Magnetic moments of SrFeAlO4 (C2)

The starting structure is that of BaGaAlO4 (C2), with Ga replaced by Fe, and Ba replaced by Sr.

VASP relaxed the atoms and the lattice in PBE+U, with PBE PAW potentials (O, Al, Fe_pv, Sr_sv), a 520 eV cutoff, Gaussian smearing of 0.05 eV, U = 5.3 eV on Fe d and 5×5×3 k-points along the computed cell's own vectors. r2SCAN was run once at that geometry, with no U, from the same starting spins. The spins are collinear and spin–orbit coupling is left out, so no moment has an orbital part. An atom's moment is the part within a sphere round it, so the atoms' moments needn't add up to the cell's. In a test, such moments on V to Ni lay typically 0.2 to 0.4 μB from measured ordered moments. In a test, a search of spin orders like the one below ended with antiparallel spins for three in four known antiferromagnets, and with parallel ones for seven in eight ferromagnets.

Computing times, on virtual CPUs of a shared Intel Xeon server
Method | k-points | Work | Runs | Total CPU time
PBE+U (VASP) | 5×5×3 | 1 cell of 14 atoms, relaxed | 7 | 92 min
r2SCAN (VASP) | 5×5×3 | 1 cell of 14 atoms, fixed geometry | 1 | 37 min
A total includes any relaxation, mostly from another method's geometry, and further runs for band edges, spin states, other properties or references, whose cells and meshes can differ.

The atoms moved far, or the cell changed much in shape, as it relaxed. So its bonds may not be those of the starting structure. The PBE+U formation energy is against the pure elements, each relaxed by the same method but with no U on Fe. It includes the fitted corrections of Wang et al. (2021) that the Materials Project uses: −0.687 eV for each O and −2.256 eV for each Fe. In a test on known compounds, such values lay typically 0.05 eV per atom from measured enthalpies, and over 0.18 in one case of ten. It doesn't show whether the crystal is stable against other compounds.

Property | Method and value
Net spin moment of the 14-atom cell | PBE+U gives 0.00 μB, r2SCAN gives 0.00 μB
Formation energy | PBE+U gives −2.792 eV/atom
Volume | PBE+U gives 14.89 Å³ per atom

In PBE+U the state given has antiparallel spins that cancel, and a gap at the computed k-points. Its spins started with sizes of 5 μB on Fe. The crystal was first relaxed from a start with parallel spins, and two other patterns of signs were then tried at that geometry. The lower lay 168 meV per atom of Fe below the first state, so it was relaxed in its turn and is the one given. The first had parallel spins, with a net moment of 10.00 μB for this cell. An order that wasn't tried may lie lower. The relaxation kept the symmetry of the atoms and their starting spins. Any distortions of under 0.02 Å were then averaged out.

The crystal is monoclinic (C2). Its 14-atom cell in JSON:
{"lattice_angstrom": [[4.6114, -2.6019, -0.1275], [4.6114, 2.6019, -0.1275], [-0.4065, 0.0, 8.697]], "species": ["O", "O", "O", "O", "O", "O", "O", "O", "Al", "Al", "Fe", "Fe", "Sr", "Sr"], "fractional": [[0.1995, 0.4661, 0.2504], [0.5339, 0.8005, 0.7496], [0.732, 0.268, 0.5], [0.4317, 0.9235, 0.4141], [0.0765, 0.5683, 0.5859], [0.3278, 0.6722, 0.0], [0.6186, 0.0266, 0.0345], [0.9734, 0.3814, 0.9655], [0.6242, 0.7108, 0.9464], [0.2892, 0.3758, 0.0536], [0.3589, 0.3097, 0.4462], [0.6903, 0.6411, 0.5538], [0.989, 0.9902, 0.7631], [0.0098, 0.011, 0.2369]]}

Spin moments in μB, in the same order of atoms:
PBE+U: 0.12 −0.12 0.00 0.00 0.00 0.00 0.00 0.00 0.00 0.00 4.15 −4.15 0.00 0.00
r2SCAN: 0.16 −0.16 0.00 0.00 0.00 0.00 0.00 0.00 0.00 0.00 3.89 −3.89 0.00 0.00